Orthorhombic MgZr3Ir2NiIn2 from first principles

MgZr3Ir2NiIn2 was built from MgZr3Ir2NiAl2 (Amm2) by replacing Al by Ga, then replacing Ga by In.

How was it computed?
The geometry is from r2SCAN (our DFT code, 500 eV cutoff) under symmetry constraints. Values from the hybrid HSE06 (our DFT code) and PBEsol (our DFT code) follow a separate relaxation.

Computing times, on virtual CPUs of a shared AMD EPYC server
Method | k-points | One run
r2SCAN (our DFT code) | 10×5×5 | 1.7 min on 1 CPU
PBEsol (our DFT code) | 10×5×5 | 63 s on 1 CPU
TPSS (VASP) | 10×5×5 | not given
HSE06 (our DFT code) | 10×5×5 | 71 s on 8 CPUs
HSE03+SOC (our DFT code) | 10×5×5 | 5.2 min on 16 CPUs
PBEsol+DMFT (w2dynamics) | 10×6×6 | not given
One run is the wall time to compute the 9-atom cell from scratch, at fixed geometry with those k-points, plus any analysis of its bands, orbitals and charges, which differs between methods. DMFT's k-points and times are for primitive cells, which can have fewer atoms, and one run covers its bands and all the iterations of its loop.

r2SCAN: This metal's shear constants change too much with the k-mesh or smearing to give. The properties listed below are for a state with no moment on Ni. HSE06 tends to make a metal's bands too wide and its moments too large, so a GGA is often nearer to measurement. The density of states is a broadened average over interpolated bands, and can be 20% or more from the value at the Fermi level itself.

Where are the atoms?
data_MgZr3Ir2NiIn2
_symmetry_space_group_name_H-M 'Amm2'
_symmetry_Int_Tables_number 38
_cell_length_a 3.447
_cell_length_b 12.947
_cell_length_c 7.402
_cell_angle_alpha 90
_cell_angle_beta 90
_cell_angle_gamma 90
loop_
_atom_site_label
_atom_site_fract_x
_atom_site_fract_y
_atom_site_fract_z
Mg1 0 0 0.9951
In1 0 0.1264 0.3713
Ni1 0.5 0 0.2424
Zr1 0.5 0 0.6575
Zr2 0.5 0.2032 0.0397
Ir1 0 0.3352 0.2512

What is known of its stability?
At 0 K, PBEsol finds no imaginary vibration at the zone centre, though the machine-learned potential SevenNet-0 finds it unstable, with imaginary vibration in a supercell of 18 atoms (down to 41i cm⁻¹).

What does the calculation predict?
Property | Method and value
Formation energy (eV/atom) | r2SCAN gives −0.646, HSE06 gives −0.685, PBEsol gives −0.575
Volume per atom (Å³) | r2SCAN gives 18.35, HSE06 gives 18.17, PBEsol gives 17.96
Bulk modulus (GPa) | r2SCAN gives 143, PBEsol gives 145
Density of states at E_F (states/eV per atom) | r2SCAN gives 0.59, HSE06 gives 0.46, PBEsol gives 0.62
Highest phonon at Γ (cm⁻¹) | PBEsol gives 319

It has no band gap in r2SCAN. It has none in HSE06 or HSE03+SOC either. Dynamical mean-field theory (PBEsol+DMFT in w2dynamics; U = 8.5 eV and J = 0.93 eV on Ni d) describes the paramagnet at 600 K. Such results depend on U and J. The paramagnet is a Fermi liquid. It has a mass enhancement of 1.0 and no large unscreened d moment.